Relaxed structures: PbCdTe2

In PbCdTe2, every Te atom was replaced by S or Se. Each began in the structure of PbCdTe2, and the atoms and the lattice relaxed within its symmetry.

PbCdS2 (Pmn21), relaxed in PBE (Quantum ESPRESSO) (doubtful):
{"group": "Pmn2_1", "cell": {"a": 4.256, "b": 10.815, "c": 4.728}, "sites": [["Cd", "2a", 0, 0.8842, 0.3549], ["Pb", "2a", 0, 0.3566, 0.2997], ["S", "2a", 0, 0.1068, 0.161], ["S", "2a", 0, 0.6566, 0.1844]]}
